Relaxed structures: MoSSe

In MoSSe, every Mo atom was replaced by Ti, Zr, W or Re. Each began in the structure of MoSSe, and the atoms and the lattice relaxed within its symmetry.

TiSSe (R3m), relaxed in PBE+D3(BJ) (GPAW):
{"group": "R3m", "cell": {"a": 3.375, "c": 17.737}, "sites": [["S", "3a", 0, 0, 0.5816], ["Se", "3a", 0, 0, 0.7568], ["Ti", "3a", 0, 0, 0.328]]}

TiSSe (R3m), held on the lattice of MoSSe, relaxed in PBE+D3(BJ) (GPAW):
{"group": "R3m", "cell": {"a": 3.216, "c": 18.381}, "sites": [["S", "3a", 0, 0, 0.4185], ["Se", "3a", 0, 0, 0.2434], ["Ti", "3a", 0, 0, 0.6718]]}
